Al3GaGe4O14 (P1)

This crystal was built from Al2Ge2O7 (C2/c) by replacing 25% of the Al by Ga in an ordered pattern.

Method
r2SCAN: meta-GGA DFT (VASP), gave the structure
HSE06: hybrid DFT (VASP), at the r2SCAN geometry
PBEsol: plane-wave DFT (VASP), relaxed for itself

Computing times, on virtual CPUs of a shared Intel Xeon server
Method | k-points | One run
r2SCAN (VASP) | 4×4×3 | 4.4 min on 6 CPUs
PBEsol (VASP) | 4×4×3 | 4.7 min on 2 CPUs
TPSS (VASP) | 4×4×3 | 8.4 min on 2 CPUs
mTASK (VASP) | 4×4×3 | 19 min on 4 CPUs
PBEsol0 (VASP) | 3×3×1 | 4.4 min on 16 CPUs
HSE06 (VASP) | 3×3×1 | 5.2 min on 16 CPUs
One run is the wall time to compute the 22-atom cell from scratch, at fixed geometry with those k-points, plus any analysis of its bands, orbitals and charges, which differs between methods.

Properties
Property | r2SCAN | HSE06 | PBEsol
Band gap (eV) | 4.10 | 5.36 | 3.31
Formation energy (eV/atom) | −2.371 | n/a | −2.224
Volume per atom (Å³) | 11.63 | n/a | 11.68
Harmonic-mean electron mass (m_e) | 0.380 | n/a | 0.362

In r2SCAN the gap is direct; the valence edge is mainly O p; the conduction edge is mainly O s and Ge s.

Stability
At 0 K, the machine-learned potential SevenNet-l3i5 finds no imaginary vibration at the zone centre.

Structure
Triclinic, P1 (No. 1), with a = 5.284 Å, b = 5.325 Å, c = 9.763 Å, α = 104.0°, β = 103.8°, γ = 94.8°
O (0.324, 0.673, 0.750), (0.662, 0.334, 0.249), (0.018, 0.185, 0.604), (0.984, 0.815, 0.400), (0.816, 0.967, 0.893), (0.185, 0.009, 0.104), (0.932, 0.485, 0.869), (0.060, 0.524, 0.132), (0.517, 0.059, 0.628), (0.485, 0.942, 0.373), (0.774, 0.641, 0.597), (0.211, 0.351, 0.398), (0.383, 0.235, 0.902), (0.647, 0.784, 0.103)
Ga (0.104, 0.248, 0.979)
Al (0.904, 0.749, 0.021), (0.752, 0.906, 0.521), (0.248, 0.094, 0.479)
Ge (0.986, 0.493, 0.296), (0.003, 0.508, 0.703), (0.509, 0.010, 0.207), (0.495, 0.989, 0.793)